Relaxed structures: SrCaHf2O6

In SrCaHf2O6, every Sr atom was replaced by Ba or Pb. Each began in the structure of SrCaHf2O6, and the atoms and the lattice relaxed within its symmetry.

SrCaHf2O6 (P4/mmm), unstable to distortion according to a learned potential, relaxed in PBE (Quantum ESPRESSO):
{"group": "P4/mmm", "cell": {"a": 5.843, "c": 4.131}, "sites": [["Ca", "1a", 0, 0, 0], ["Hf", "2e", 0, 0.5, 0.5], ["O", "2f", 0, 0.5, 0], ["O", "4k", 0.2486, 0.2486, 0.5], ["Sr", "1c", 0.5, 0.5, 0]]}

BaCaHf2O6 (P4/mmm), held on the lattice of SrCaHf2O6, relaxed in PBE (Quantum ESPRESSO):
{"group": "P4/mmm", "cell": {"a": 5.843, "c": 4.131}, "sites": [["Ba", "1c", 0.5, 0.5, 0], ["Ca", "1a", 0, 0, 0], ["Hf", "2e", 0, 0.5, 0.5], ["O", "2f", 0, 0.5, 0], ["O", "4k", 0.2452, 0.2452, 0.5]]}
